Relaxed structures: CsPbBr3

In CsPbBr3, a fraction x of the Br atoms was replaced by Cl. Every composition used one cell of 20 atoms with 12 of these sites, and the atoms and the lattice relaxed.

CsPbCl3 (Pnma), relaxed in PBEsol (GPAW):
{"group": "Pnma", "cell": {"a": 9.185, "b": 4.399, "c": 15.999}, "sites": [["Cl", "4c", 0.0253, 0.25, 0.8877], ["Cl", "4c", 0.1632, 0.25, 0.4994], ["Cl", "4c", 0.1954, 0.75, 0.7105], ["Cs", "4c", 0.0911, 0.75, 0.3275], ["Pb", "4c", 0.1661, 0.25, 0.0618]]}
